Computed properties of NiPtAl (Pnma)

NiPtAl was derived from Pd2Al (Pnma) by replacing Pd by Ni, then replacing 50% of the Ni by Pt in an ordered pattern.

How was it computed?
The geometry is from r2SCAN (VASP, 450 eV cutoff) under symmetry constraints. Single-point runs followed with the hybrid HSE06 (VASP). Values from the machine-learned potential PET-OMat-S follow a separate relaxation.

Computing times, on virtual CPUs of a shared Intel Xeon server
Method | k-points | One run
r2SCAN (VASP) | 6×8×4 | not given
r2SCAN (GPAW) | 6×8×4 | 4.9 min on 8 CPUs
TM (VASP) | 6×8×4 | not given
r2SCAN+rVV10 (VASP) | 6×8×4 | not given
HSE06 (VASP) | 6×8×4 | not given
PET-OMat-S | n/a | under 1 s on 1 CPU
One run is the wall time to compute the 12-atom cell from scratch, at fixed geometry with those k-points, plus any analysis of its bands, orbitals and charges, which differs between methods. HSE06 (VASP) takes its exact exchange from every second k-point along each axis.

The properties listed below are for a state with no moment on Ni. HSE06 tends to make a metal's bands too wide and its moments too large, so a GGA is often nearer to measurement. The density of states is a broadened average over interpolated bands, and can be 20% or more from the value at the Fermi level itself.

Where are the atoms?
{"space_group": "Pnma (No. 62)", "abc_angstrom": [5.161, 3.933, 7.68], "angles": [90, 90, 90], "sites": [["Al", "4c", 0.1703, 0.25, 0.102], ["Ni", "4c", 0.0591, 0.25, 0.7729], ["Pt", "4c", 0.1705, 0.25, 0.4289]]}

What does the calculation predict?
Formation energy (eV/atom): r2SCAN gives −0.768, PET-OMat-S gives −0.740
Volume per atom (Å³): r2SCAN gives 12.99, PET-OMat-S gives 13.29
Bulk modulus (GPa): PET-OMat-S gives 186
Density of states within 0.4 eV of E_F (states/eV per atom): r2SCAN gives 0.55, HSE06 gives 0.35

It has no band gap in r2SCAN, and the states at the Fermi level are mainly Ni d and Pt d. It has none in HSE06 either.

What is known of its stability?
At 0 K, PET-OMat-S finds no imaginary vibration in a supercell of 48 atoms.